Relaxed structures: SiC

In SiC, one C atom in 20 (site 3 of 5) was replaced by B or N. All runs used one cell of 40 atoms, in which the atoms and the lattice relaxed.

B substituting for C (site 3 of 5) in SiC (P3m1), 1 in 20, relaxed in PBEsol (VASP):
{"group": "P3m1", "cell": {"a": 6.172, "c": 12.689}, "sites": [["B", "1a", 0, 0, 0.1474], ["C", "1a", 0, 0, 0.7495], ["C", "1b", "1/3", "2/3", 0.5513], ["C", "1b", "1/3", "2/3", 0.95], ["C", "1c", "2/3", "1/3", 0.35], ["C", "3d", 0.0004, 0.5002, 0.7491], ["C", "3d", 0.1682, 0.3363, 0.3525], ["C", "3d", 0.3336, 0.1668, 0.5498], ["C", "3d", 0.3362, 0.1681, 0.9476], ["C", "3d", 0.5004, 0.0009, 0.1497], ["Si", "1a", 0, 0, 0.5998], ["Si", "1a", 0, 0, 0.9953], ["Si", "1b", "1/3", "2/3", 0.4035], ["Si", "1b", "1/3", "2/3", 0.7996], ["Si", "1c", "2/3", "1/3", 0.2005], ["Si", "3d", 0, 0.5, 0.6001], ["Si", "3d", 0.17, 0.3399, 0.2036], ["Si", "3d", 0.3337, 0.1668, 0.4006], ["Si", "3d", 0.3347, 0.1674, 0.7988], ["Si", "3d", 0.5002, 0.0004, 0.9993]]}

N substituting for C (site 3 of 5) in SiC (P3m1), 1 in 20, spin-polarized, relaxed in PBEsol (VASP):
{"group": "P3m1", "cell": {"a": 6.152, "c": 12.561}, "sites": [["C", "1a", 0, 0, 0.75], ["C", "1b", "1/3", "2/3", 0.5487], ["C", "1b", "1/3", "2/3", 0.9508], ["C", "1c", "2/3", "1/3", 0.3499], ["C", "3d", 0.1654, 0.3309, 0.3492], ["C", "3d", 0.332, 0.166, 0.9519], ["C", "3d", 0.3334, 0.1667, 0.5497], ["C", "3d", 0.5, 0.0001, 0.7505], ["C", "3d", 0.5007, 0.0014, 0.1497], ["N", "1a", 0, 0, 0.1501], ["Si", "1a", 0, 0, 0.5989], ["Si", "1a", 0, 0, 0.9996], ["Si", "1b", "1/3", "2/3", 0.3974], ["Si", "1b", "1/3", "2/3", 0.8002], ["Si", "1c", "2/3", "1/3", 0.2004], ["Si", "3d", 0, 0.5, 0.5991], ["Si", "3d", 0.0001, 0.5, 0.0003], ["Si", "3d", 0.1704, 0.3407, 0.2013], ["Si", "3d", 0.3326, 0.1663, 0.8], ["Si", "3d", 0.3335, 0.1667, 0.3997]]}
